Relaxed structures: NaRhSe2

In NaRhSe2, every Na atom was replaced by Li, K or Ag. Each began in the structure of NaRhSe2, and the atoms and the lattice relaxed within its symmetry.

NaRhSe2 (R-3m), relaxed in LDA (VASP):
{"group": "R-3m", "cell": {"a": 3.744, "c": 19.22}, "sites": [["Na", "3a", 0, 0, 0], ["Rh", "3b", 0, 0, 0.5], ["Se", "6c", 0, 0, 0.23]]}

NaRhSe2 (R-3m), relaxed in SCAN (VASP):
{"group": "R-3m", "cell": {"a": 3.765, "c": 19.634}, "sites": [["Na", "3a", 0, 0, 0], ["Rh", "3b", 0, 0, 0.5], ["Se", "6c", 0, 0, 0.2307]]}

NaRhSe2 (R-3m), relaxed in TM (VASP):
{"group": "R-3m", "cell": {"a": 3.765, "c": 19.592}, "sites": [["Na", "3a", 0, 0, 0], ["Rh", "3b", 0, 0, 0.5], ["Se", "6c", 0, 0, 0.231]]}

LiRhSe2 (R-3m), relaxed in r2SCAN (our DFT code):
{"group": "R-3m", "cell": {"a": 3.727, "c": 18.348}, "sites": [["Li", "3a", 0, 0, 0], ["Rh", "3b", 0, 0, 0.5], ["Se", "6c", 0, 0, 0.2376]]}

LiRhSe2 (R-3m), relaxed in TM (VASP):
{"group": "R-3m", "cell": {"a": 3.708, "c": 18.008}, "sites": [["Li", "3a", 0, 0, 0], ["Rh", "3b", 0, 0, 0.5], ["Se", "6c", 0, 0, 0.2391]]}

LiRhSe2 (R-3m), relaxed in HSE06 (our DFT code):
{"group": "R-3m", "cell": {"a": 3.703, "c": 18.421}, "sites": [["Li", "3a", 0, 0, 0], ["Rh", "3b", 0, 0, 0.5], ["Se", "6c", 0, 0, 0.2369]]}

KRhSe2 (R-3m), relaxed in LDA (VASP):
{"group": "R-3m", "cell": {"a": 3.82, "c": 20.454}, "sites": [["K", "3a", 0, 0, 0], ["Rh", "3b", 0, 0, 0.5], ["Se", "6c", 0, 0, 0.2235]]}

KRhSe2 (R-3m), relaxed in TM (VASP):
{"group": "R-3m", "cell": {"a": 3.843, "c": 21.108}, "sites": [["K", "3a", 0, 0, 0], ["Rh", "3b", 0, 0, 0.5], ["Se", "6c", 0, 0, 0.2237]]}

AgRhSe2 (R-3m), unstable to distortion according to a learned potential, relaxed in SCAN (VASP):
{"group": "R-3m", "cell": {"a": 3.659, "c": 19.881}, "sites": [["Ag", "3a", 0, 0, 0], ["Rh", "3b", 0, 0, 0.5], ["Se", "6c", 0, 0, 0.2341]]}

AgRhSe2 (R-3m), unstable to distortion according to a learned potential, relaxed in TM (VASP):
{"group": "R-3m", "cell": {"a": 3.625, "c": 19.972}, "sites": [["Ag", "3a", 0, 0, 0], ["Rh", "3b", 0, 0, 0.5], ["Se", "6c", 0, 0, 0.2353]]}

AgRhSe2 (R-3m), unstable to distortion according to a learned potential, relaxed in HSE06 (our DFT code):
{"group": "R-3m", "cell": {"a": 3.665, "c": 20.16}, "sites": [["Ag", "3a", 0, 0, 0], ["Rh", "3b", 0, 0, 0.5], ["Se", "6c", 0, 0, 0.2322]]}

AgRhSe2 (R-3m), held on the lattice of NaRhSe2, relaxed in LDA (VASP):
{"group": "R-3m", "cell": {"a": 3.744, "c": 19.22}, "sites": [["Ag", "3a", 0, 0, 0], ["Rh", "3b", 0, 0, 0.5], ["Se", "6c", 0, 0, 0.2339]]}

AgRhSe2 (R-3m), held on the lattice of NaRhSe2, relaxed in TM (VASP):
{"group": "R-3m", "cell": {"a": 3.765, "c": 19.591}, "sites": [["Ag", "3a", 0, 0, 0], ["Rh", "3b", 0, 0, 0.5], ["Se", "6c", 0, 0, 0.2334]]}

AgRhSe2 (R-3m), held on the lattice of NaRhSe2, relaxed in HSE06 (our DFT code):
{"group": "R-3m", "cell": {"a": 3.757, "c": 19.936}, "sites": [["Ag", "3a", 0, 0, 0], ["Rh", "3b", 0, 0, 0.5], ["Se", "6c", 0, 0, 0.231]]}
